Orthorhombic ScRh4Ga3 from first principles

The starting structure is a calculated one from the Alexandria database (agm005946420).

How was it computed?
The geometry is from r2SCAN (VASP, 450 eV cutoff) under symmetry constraints. Values from the machine-learned potential PET-OMat-S follow a separate relaxation.

Computing times, on virtual CPUs of a shared Intel Xeon server
Method | k-points | One run
r2SCAN (VASP) | 12×9×5 | not given
r2SCAN (GPAW) | 12×9×5 | 3.1 min on 8 CPUs
MS-PBEl (VASP) | 12×9×5 | not given
SCAN (VASP) | 12×9×5 | not given
PET-OMat-S | n/a | under 1 s on 1 CPU
One run is the wall time to compute the 8-atom cell from scratch, at fixed geometry with those k-points, plus any analysis of its bands, orbitals and charges, which differs between methods.

The density of states is a broadened average over interpolated bands, and can be 20% or more from the value at the Fermi level itself.

Where are the atoms?
The crystal is orthorhombic, Pmmm (No. 47), with a = 3.175 Å, b = 4.237 Å, c = 8.454 Å. Its sites are Sc 1a (0, 0, 0); Ga 1c (0, 0, 1/2), 2r (0, 1/2, 0.251); Rh 1f (1/2, 1/2, 0), 1h (1/2, 1/2, 1/2), 2s (1/2, 0, 0.260).

What does the calculation predict?
Method | Formation energy (eV/atom) | Volume per atom (Å³) | Bulk modulus (GPa) | Density of states at E_F (states/eV per atom)
r2SCAN | −0.862 | 14.21 | n/a | 0.30
PET-OMat-S | −0.791 | 14.60 | 167 | n/a

It has no band gap in r2SCAN, and the states at the Fermi level are mainly Rh d.

What is known of its stability?
At 0 K, PET-OMat-S finds no imaginary vibration in a supercell of 64 atoms.